Relaxed structures: SrCu3

Films of SrCu3 with (11-20) faces were cut to different thicknesses. Each has the bulk's composition, and bare surfaces. The in-plane lattice was held at the bulk's, and all atoms relaxed.

SrCu3 (R-3m), relaxed in vdW-DF-cx (SIESTA):
{"group": "R-3m", "cell": {"a": 4.168, "c": 15.563}, "sites": [["Cu", "3b", 0, 0, 0.5], ["Cu", "6c", 0, 0, 0.1922], ["Sr", "3a", 0, 0, 0]]}

The (11-20) surface of SrCu3 (R-3m), 4.2 Å film, relaxed in r2SCAN (VASP):
8
Lattice="7.1277 -0.0474 0 -2.1985 5.3415 0 0 0 15.0792" pbc="T T F"
Sr 2.465 2.647 6.484
Cu -1.099 2.671 6.517
Cu 4.67 0.585 6.561
Cu 0.259 4.709 6.561
Cu 4.922 2.015 8.518
Cu 0.007 3.279 8.518
Sr 0 0 8.595
Cu 3.564 -0.024 8.562

The (11-20) surface of SrCu3 (R-3m), 4.2 Å film, relaxed in PBEsol (VASP):
8
Lattice="7.0532 -0.011 0 -2.1487 5.2786 0 0 0 15.0792" pbc="T T F"
Cu -1.074 2.639 6.512
Sr 2.452 2.634 6.524
Cu 4.634 0.591 6.561
Cu 0.27 4.677 6.561
Cu 4.871 2.032 8.519
Cu 0.033 3.235 8.519
Sr 0 0 8.555
Cu 3.527 -0.006 8.567

The (11-20) surface of SrCu3 (R-3m), 4.2 Å film, relaxed in vdW-DF-cx (SIESTA):
8
Lattice="7.0747 -0.0109 0 -2.1552 5.2947 0 0 0 15.0792" pbc="T T F"
Cu -1.078 2.647 6.504
Sr 2.46 2.642 6.486
Cu 4.668 0.575 6.55
Cu 0.251 4.709 6.55
Cu 4.866 2.056 8.529
Cu 0.053 3.227 8.529
Sr 0 0 8.593
Cu 3.537 -0.005 8.575

The (11-20) surface of SrCu3 (R-3m), 6.2 Å film, relaxed in r2SCAN (VASP):
12
Lattice="7.1277 -0.0474 0 -2.1985 5.3415 0 0 0 17.1583" pbc="T T F"
Sr 2.465 2.647 6.374
Cu 4.628 0.622 6.553
Cu -1.099 2.671 6.576
Cu 0.301 4.672 6.553
Sr 0 0 8.579
Cu 3.564 -0.024 8.579
Cu 4.851 2.047 8.579
Cu 0.079 3.247 8.579
Cu 4.628 0.622 10.606
Cu -1.099 2.671 10.582
Cu 0.301 4.672 10.606
Sr 2.465 2.647 10.785

The (11-20) surface of SrCu3 (R-3m), 6.2 Å film, relaxed in PBEsol (VASP):
12
Lattice="7.0532 -0.011 0 -2.1487 5.2786 0 0 0 17.1583" pbc="T T F"
Sr 2.452 2.634 6.417
Cu 4.6 0.624 6.554
Cu -1.074 2.639 6.568
Cu 0.304 4.643 6.554
Sr 0 0 8.579
Cu 3.527 -0.006 8.579
Cu 4.815 2.055 8.579
Cu 0.09 3.213 8.579
Cu 4.6 0.624 10.605
Cu -1.074 2.639 10.591
Cu 0.304 4.643 10.605
Sr 2.452 2.634 10.741

The (11-20) surface of SrCu3 (R-3m), 6.2 Å film, relaxed in vdW-DF-cx (SIESTA):
12
Lattice="7.0747 -0.0109 0 -2.1552 5.2947 0 0 0 17.1583" pbc="T T F"
Sr 2.46 2.642 6.432
Cu 4.633 0.604 6.53
Cu 0.286 4.679 6.53
Cu -1.078 2.647 6.555
Sr 0 0 8.579
Cu 3.537 -0.005 8.579
Cu 4.817 2.069 8.579
Cu 0.102 3.215 8.579
Cu 4.633 0.604 10.628
Cu -1.078 2.647 10.604
Cu 0.286 4.679 10.628
Sr 2.46 2.642 10.726

The (11-20) surface of SrCu3 (R-3m), 8.3 Å film, relaxed in r2SCAN (VASP):
16
Lattice="7.1277 -0.0474 0 -2.1985 5.3415 0 0 0 19.2375" pbc="T T F"
Sr 2.465 2.647 6.327
Cu 4.623 0.618 6.568
Cu -1.099 2.671 6.571
Cu 0.306 4.676 6.568
Sr 0 0 8.485
Cu 3.564 -0.024 8.613
Cu 4.889 2.015 8.584
Cu 0.04 3.279 8.584
Cu -1.099 2.671 10.625
Cu 4.703 0.584 10.654
Cu 0.226 4.71 10.654
Sr 2.465 2.647 10.752
Cu 3.564 -0.024 12.667
Cu 4.969 1.982 12.669
Cu -0.04 3.312 12.669
Sr 0 0 12.91

The (11-20) surface of SrCu3 (R-3m), 8.3 Å film, relaxed in PBEsol (VASP):
16
Lattice="7.0532 -0.011 0 -2.1487 5.2786 0 0 0 19.2375" pbc="T T F"
Sr 2.452 2.634 6.39
Cu 4.594 0.623 6.569
Cu -1.074 2.639 6.568
Cu 0.311 4.644 6.569
Sr 0 0 8.497
Cu 3.527 -0.006 8.608
Cu 4.845 2.03 8.587
Cu 0.059 3.237 8.587
Cu -1.074 2.639 10.629
Cu 4.66 0.592 10.65
Sr 2.452 2.634 10.741
Cu 0.244 4.675 10.65
Cu 3.527 -0.006 12.669
Cu 4.912 2 12.668
Cu -0.007 3.268 12.668
Sr 0 0 12.847

The (11-20) surface of SrCu3 (R-3m), 8.3 Å film, relaxed in vdW-DF-cx (SIESTA):
16
Lattice="7.0747 -0.0109 0 -2.1552 5.2947 0 0 0 19.2375" pbc="T T F"
Sr 2.46 2.642 6.419
Cu 4.629 0.602 6.548
Cu 0.29 4.682 6.548
Cu -1.078 2.647 6.553
Sr 0 0 8.528
Cu 3.537 -0.005 8.606
Cu 4.843 2.05 8.581
Cu 0.077 3.234 8.581
Cu -1.078 2.647 10.632
Cu 4.692 0.581 10.656
Sr 2.46 2.642 10.709
Cu 0.228 4.703 10.656
Cu 3.537 -0.005 12.685
Cu 4.905 2.029 12.69
Cu 0.014 3.255 12.69
Sr 0 0 12.819
